Computed properties of Ca7MgSeSTe6 (Pm)

Ca7MgSeSTe6 was derived from Mg4STe3 (Pmn21) by replacing 50% of the S by Se in an ordered pattern, then replacing 87.5% of the Mg by Ca in an ordered pattern.

Our DFT code relaxed the cell in r2SCAN, with our DFT code's soft PAW datasets, plane waves to 500 eV, Gaussian smearing of 0.02 eV. That geometry also served for the hybrid HSE06 (VASP). A copy was also relaxed with PBEsol (our DFT code).

Computing times, on virtual CPUs of a shared AMD EPYC server
Method | k-points | One run
r2SCAN (our DFT code) | 3×4×4 | 2.3 min on 2 CPUs
PBEsol (our DFT code) | 3×4×4 | 2.4 min on 1 CPU
TASK (VASP) | 3×4×4 | not given
HSE06 (VASP) | 2×2×2 | not given
DD-RSH-CAM (VASP) | 2×2×2 | not given
One run is the wall time to compute the 16-atom cell from scratch, at fixed geometry with those k-points, plus any analysis of its bands, orbitals and charges, which differs between methods. One run of DD-RSH-CAM (VASP) leaves out the run for its permittivity.

The cell's proportions changed by 35% as it relaxed. Spin-orbit coupling is left out of the properties listed below, though the crystal holds Te. The formation energy's elemental references include the S8 molecule.

The crystal is monoclinic (Pm). Its primitive cell in fractional coordinates:
a, b, c = 10.29, 9.026, 6.297 Å; α, β, γ = 90.06°, 90°, 90°
Ca 0 0.8559 0.9468
Ca 0.5 0.1283 0.4445
Ca 0 0.1756 0.4466
Ca 0.2477 0.3275 0.9465
Ca 0.2706 0.6803 0.4463
Ca 0.7523 0.3275 0.9465
Ca 0.7294 0.6803 0.4463
Mg 0.5 0.8251 0.0312
Se 0 0.1763 0.9464
S 0.5 0.8276 0.4211
Te 0 0.8373 0.4465
Te 0.5 0.1305 0.9418
Te 0.2645 0.6774 0.9436
Te 0.2601 0.3365 0.4461
Te 0.7355 0.6774 0.9436
Te 0.7399 0.3365 0.4461

Method | Band gap (eV) | Formation energy (eV/atom) | Volume per atom (Å³) | Bulk modulus (GPa)
r2SCAN | 2.58 | −1.791 | 36.55 | n/a
HSE06 | 3.07 | n/a | n/a | n/a
PBEsol | 2.04 | −1.522 | 35.38 | 33

In r2SCAN the gap is indirect; the valence edge is mainly Te p; the conduction edge is mainly Ca d. The hybrid DD-RSH-CAM in the program VASP disagrees on the band gap, giving 3.84 eV.

At 0 K, r2SCAN finds a vibration that is very soft or unstable.